Relaxed structures: Cr2TiS4

Films of Cr2TiS4 with (001) faces were cut to different thicknesses. Each has the bulk's composition, and bare surfaces. Indices refer to the conventional cell of the ordered crystal (C2/m). The in-plane lattice was held at the bulk's, and all atoms relaxed.

Cr2TiS4 (C2/m), spin-polarized, relaxed in PBEsol:
{"group": "C2/m", "cell": {"a": 12.558, "b": 3.374, "c": 5.982, "beta": 118.13}, "sites": [["Cr", "4i", 0.2437, 0.5, 0.7547], ["S", "4i", 0.1283, 0, 0.8007], ["S", "4i", 0.1322, 0.5, 0.3008], ["Ti", "2a", 0, 0, 0]]}

The (001) surface of Cr2TiS4 (C2/m), 5.3 Å film, spin-polarized, relaxed in PBEsol:
7
Lattice="3.3742 0 0 -1.6871 6.2793 0 0 0 16.1747" pbc="T T F"
S 1.687 3.808 6.603
S 0 0.647 6.792
Cr 0 5.42 7.193
Ti 0 2.822 8.087
Cr 0 0.223 8.982
S 0 4.996 9.383
S 1.687 1.835 9.571

The (001) surface of Cr2TiS4 (C2/m), 10.6 Å film, spin-polarized, relaxed in PBEsol:
14
Lattice="3.3742 0 0 -1.6871 6.2793 0 0 0 21.4514" pbc="T T F"
S 1.687 3.853 6.723
S 0 0.668 7.037
Cr 0 5.442 7.363
Ti 0 2.815 8.163
Cr 0 0.157 9.277
S 0 4.92 9.462
S 1.687 1.875 9.732
S 0 0.311 11.719
S 0 3.545 11.989
Cr 1.687 2.028 12.174
Ti 0 5.65 13.288
Cr 0 3.023 14.088
S 1.687 1.518 14.415
S 1.687 4.612 14.729

The (001) surface of Cr2TiS4 (C2/m), 15.8 Å film, spin-polarized, relaxed in PBEsol:
21
Lattice="3.3742 0 0 -1.6871 6.2793 0 0 0 26.7281" pbc="T T F"
S 1.687 3.808 6.713
S 0 0.59 7.054
Cr 0 5.371 7.405
Ti 0 2.769 8.146
Cr 0 0.09 9.296
S 0 4.839 9.511
S 1.687 1.835 9.679
S 0 0.182 11.757
Cr 1.687 1.884 12.067
S 0 3.465 12.322
Ti 0 5.643 13.364
S 1.687 1.542 14.406
Cr 0 3.123 14.661
S 1.687 4.825 14.971
S 0 3.172 17.049
S 1.687 0.168 17.217
Cr 1.687 4.917 17.432
Ti 1.687 2.238 18.582
Cr 0 5.916 19.323
S 1.687 4.417 19.674
S 0 1.199 20.015
